Crystal record: Ti8AgAuGa6 (I4/mmm)

Ti8AgAuGa6 was derived from Ti4AuGa3 (P4/mmm) by replacing 50% of the Au by Ag in an ordered pattern.

Method
VASP relaxed the cell in r2SCAN, with PBE PAW potentials (Ti_sv, Ga_d, Ag, Au), a 450 eV cutoff, Gaussian smearing of 0.1 eV. A copy was also relaxed with PBEsol (Quantum ESPRESSO), the machine-learned potential MACE-MPA-0 and SCAN+rVV10 (VASP).

Computing times, on virtual CPUs of a shared Intel Xeon server
Method | k-points | One run
r2SCAN (VASP) | 7×7×7 | not given
PBEsol (Quantum ESPRESSO) | 7×7×7 | 9.3 min on 16 CPUs
SCAN+rVV10 (VASP) | 7×7×7 | not given
MACE-MPA-0 | n/a | under 1 s on 1 CPU
PBEsol+DMFT (w2dynamics) | 10×10×10 | not given
One run is the wall time to compute the 16-atom cell from scratch, at fixed geometry with those k-points, plus any analysis of its bands, orbitals and charges, which differs between methods. DMFT's k-points and times are for primitive cells, which can have fewer atoms, and one run covers its bands and all the iterations of its loop.

SCAN+rVV10 is the meta-GGA SCAN with nonlocal correlation for dispersion forces. The density of states is a broadened average over interpolated bands, and can be 20% or more from the value at the Fermi level itself. A review of the runs doubts the volume per atom from SCAN+rVV10 (VASP), as the cell may not be fully relaxed.

Structure
data_Ti8AgAuGa6
_symmetry_space_group_name_H-M 'I4/mmm'
_symmetry_Int_Tables_number 139
_cell_length_a 3.982
_cell_length_b 3.982
_cell_length_c 31.788
_cell_angle_alpha 90
_cell_angle_beta 90
_cell_angle_gamma 90
loop_
_atom_site_label
_atom_site_fract_x
_atom_site_fract_y
_atom_site_fract_z
Ti1 0 0.5 0.0658
Ti2 0 0.5 0.1878
Ga1 0 0 0.25
Ga2 0 0 0.1262
Ga3 0 0 0.3739
Ag1 0 0 0
Au1 0 0 0.5

Properties
Property | r2SCAN | PBEsol | MACE-MPA-0 | SCAN+rVV10
Formation energy (eV/atom) | −0.452 | −0.459 | −0.410 | −0.534
Volume per atom (Å³) | 15.75 | 15.36 | 16.08 | 15.44
Bulk modulus (GPa) | n/a | n/a | 128 | n/a
Density of states within 0.4 eV of E_F (states/eV per atom) | 0.75 | 0.81 | n/a | 0.73

It has no band gap in r2SCAN, and the states at the Fermi level are mainly Ti d. Dynamical mean-field theory (PBEsol+DMFT in w2dynamics; U = 3.7 eV and J = 0.57 eV on Ti d) describes the paramagnet at 600 K. Such results depend on U and J. The paramagnet is a Fermi liquid. It has a mass enhancement of 1.3 and no large unscreened d moment.

Stability
At 0 K, MACE-MPA-0 finds no imaginary vibration in a supercell of 64 atoms. Its r2SCAN energy of mixing from Ti4AuGa3 and Ti4AgGa3 in the P4/mmm structure is −5 meV/atom.